Relaxed structures: Y3NiAl3Ge2

In Y3NiAl3Ge2, every Y atom was replaced by La, Gd, Dy or Lu. Each began in the structure of Y3NiAl3Ge2, and the atoms and the lattice relaxed within its symmetry.

Y3NiAl3Ge2 (P-62m), relaxed in PBEsol (VASP):
{"group": "P-62m", "cell": {"a": 6.879, "c": 4.129}, "sites": [["Al", "3g", 0, 0.7714, 0.5], ["Ge", "2d", "1/3", "2/3", 0.5], ["Ni", "1a", 0, 0, 0], ["Y", "3f", 0, 0.404, 0]]}

Y3NiAl3Ge2 (P-62m), relaxed in LDA (GPAW):
{"group": "P-62m", "cell": {"a": 6.818, "c": 4.086}, "sites": [["Al", "3g", 0, 0.7715, 0.5], ["Ge", "2d", "1/3", "2/3", 0.5], ["Ni", "1a", 0, 0, 0], ["Y", "3f", 0, 0.4035, 0]]}

La3NiAl3Ge2 (P-62m), relaxed in LDA (Quantum ESPRESSO):
{"group": "P-62m", "cell": {"a": 7.122, "c": 4.294}, "sites": [["Al", "3g", 0, 0.7785, 0.5], ["Ge", "2d", "1/3", "2/3", 0.5], ["La", "3f", 0, 0.4017, 0], ["Ni", "1a", 0, 0, 0]]}

Lu3NiAl3Ge2 (P-62m), relaxed in PBEsol (VASP):
{"group": "P-62m", "cell": {"a": 6.757, "c": 4.05}, "sites": [["Al", "3g", 0, 0.7692, 0.5], ["Ge", "2d", "1/3", "2/3", 0.5], ["Lu", "3f", 0, 0.4048, 0], ["Ni", "1a", 0, 0, 0]]}

Lu3NiAl3Ge2 (P-62m), held on the lattice of Y3NiAl3Ge2, relaxed in PBEsol (VASP):
{"group": "P-62m", "cell": {"a": 6.879, "c": 4.129}, "sites": [["Al", "3g", 0, 0.7707, 0.5], ["Ge", "2d", "1/3", "2/3", 0.5], ["Lu", "3f", 0, 0.4029, 0], ["Ni", "1a", 0, 0, 0]]}
